Relaxed structures: MoB2

In MoB2 at 8 GPa, every Mo atom was replaced by Cr, Nb or W. Each began in the structure of MoB2, and the atoms and the lattice relaxed at 8 GPa within its symmetry.

CrB2 (P63/mmc), at 8 GPa, relaxed in PBEsol (VASP):
{"group": "P6_3/mmc", "cell": {"a": 2.869, "c": 12.59}, "sites": [["B", "2b", 0, 0, 0.25], ["B", "2d", "1/3", "2/3", 0.75], ["B", "4f", "1/3", "2/3", 0.5258], ["Cr", "4f", "1/3", "2/3", 0.1389]]}

NbB2 (P63/mmc), at 8 GPa, relaxed in PBEsol (VASP):
{"group": "P6_3/mmc", "cell": {"a": 3.01, "c": 14.451}, "sites": [["B", "2b", 0, 0, 0.25], ["B", "2d", "1/3", "2/3", 0.75], ["B", "4f", "1/3", "2/3", 0.5199], ["Nb", "4f", "1/3", "2/3", 0.1357]]}

WB2 (P63/mmc), at 8 GPa, relaxed in PBEsol (VASP):
{"group": "P6_3/mmc", "cell": {"a": 2.977, "c": 13.87}, "sites": [["B", "2b", 0, 0, 0.25], ["B", "2d", "1/3", "2/3", 0.75], ["B", "4f", "1/3", "2/3", 0.5233], ["W", "4f", "1/3", "2/3", 0.1354]]}
